Relaxed structures: Hf2S3Se

In Hf2S3Se, one S atom in 12 (site 1 of 3) was replaced by Cl or As. All runs used one cell of 24 atoms, in which the atoms and the lattice relaxed.

Hf2S3Se (P3m1), relaxed in r2SCAN+D3(BJ) (VASP):
{"group": "P3m1", "cell": {"a": 3.651, "c": 11.904}, "sites": [["Hf", "1b", "1/3", "2/3", 0.5028], ["Hf", "1b", "1/3", "2/3", 0.9911], ["S", "1a", 0, 0, 0.3835], ["S", "1a", 0, 0, 0.8738], ["S", "1c", "2/3", "1/3", 0.6221], ["Se", "1c", "2/3", "1/3", 0.1267]]}

Hf2S3Se (P3m1), relaxed in rev-vdW-DF2 (VASP):
{"group": "P3m1", "cell": {"a": 3.644, "c": 11.827}, "sites": [["Hf", "1b", "1/3", "2/3", 0.5026], ["Hf", "1b", "1/3", "2/3", 0.991], ["S", "1a", 0, 0, 0.3808], ["S", "1a", 0, 0, 0.8715], ["S", "1c", "2/3", "1/3", 0.6243], ["Se", "1c", "2/3", "1/3", 0.1299]]}

Cl substituting for S (site 1 of 3) in Hf2S3Se (P3m1), 1 in 12, relaxed in r2SCAN+D3(BJ) (VASP):
{"group": "P3m1", "cell": {"a": 7.275, "c": 11.954}, "sites": [["Cl", "1a", 0, 0, 0.3779], ["Hf", "1c", "2/3", "1/3", 0.5028], ["Hf", "1c", "2/3", "1/3", 0.9907], ["Hf", "3d", 0.1667, 0.3334, 0.9907], ["Hf", "3d", 0.1723, 0.3446, 0.506], ["S", "1a", 0, 0, 0.8735], ["S", "1b", "1/3", "2/3", 0.6283], ["S", "3d", 0.0023, 0.5012, 0.3832], ["S", "3d", 0.3297, 0.1649, 0.6209], ["S", "3d", 0.5001, 0.0002, 0.8733], ["Se", "1b", "1/3", "2/3", 0.1261], ["Se", "3d", 0.3336, 0.1668, 0.1263]]}

Cl substituting for S (site 1 of 3) in Hf2S3Se (P3m1), 1 in 12, relaxed in rev-vdW-DF2 (VASP):
{"group": "P3m1", "cell": {"a": 7.262, "c": 11.895}, "sites": [["Cl", "1a", 0, 0, 0.3759], ["Hf", "1c", "2/3", "1/3", 0.5028], ["Hf", "1c", "2/3", "1/3", 0.9902], ["Hf", "3d", 0.1667, 0.3334, 0.9903], ["Hf", "3d", 0.1721, 0.3442, 0.506], ["S", "1a", 0, 0, 0.8709], ["S", "1b", "1/3", "2/3", 0.6304], ["S", "3d", 0.0023, 0.5012, 0.3809], ["S", "3d", 0.3299, 0.1649, 0.6234], ["S", "3d", 0.5001, 0.0002, 0.8708], ["Se", "1b", "1/3", "2/3", 0.1288], ["Se", "3d", 0.3337, 0.1669, 0.1289]]}

As substituting for S (site 1 of 3) in Hf2S3Se (P3m1), 1 in 12, spin-polarized, relaxed in r2SCAN+D3(BJ) (VASP):
{"group": "P3m1", "cell": {"a": 7.317, "c": 11.748}, "sites": [["As", "1a", 0, 0, 0.3666], ["Hf", "1c", "2/3", "1/3", 0.5015], ["Hf", "1c", "2/3", "1/3", 0.994], ["Hf", "3d", 0.1668, 0.3335, 0.9916], ["Hf", "3d", 0.1673, 0.3346, 0.5031], ["S", "1a", 0, 0, 0.8736], ["S", "1b", "1/3", "2/3", 0.6242], ["S", "3d", 0.3333, 0.1667, 0.6231], ["S", "3d", 0.5005, 0.001, 0.3821], ["S", "3d", 0.5009, 0.0018, 0.8742], ["Se", "1b", "1/3", "2/3", 0.1286], ["Se", "3d", 0.3312, 0.1656, 0.1297]]}

As substituting for S (site 1 of 3) in Hf2S3Se (P3m1), 1 in 12, spin-polarized, relaxed in rev-vdW-DF2 (VASP):
{"group": "P3m1", "cell": {"a": 7.284, "c": 11.734}, "sites": [["As", "1a", 0, 0, 0.3608], ["Hf", "1c", "2/3", "1/3", 0.5017], ["Hf", "1c", "2/3", "1/3", 0.9927], ["Hf", "3d", 0.1667, 0.3333, 0.5039], ["Hf", "3d", 0.1667, 0.3333, 0.9915], ["S", "1a", 0, 0, 0.8711], ["S", "1b", "1/3", "2/3", 0.6266], ["S", "3d", 0.3341, 0.1671, 0.6262], ["S", "3d", 0.5004, 0.0007, 0.3798], ["S", "3d", 0.5006, 0.0012, 0.8715], ["Se", "1b", "1/3", "2/3", 0.1315], ["Se", "3d", 0.3318, 0.1659, 0.1324]]}
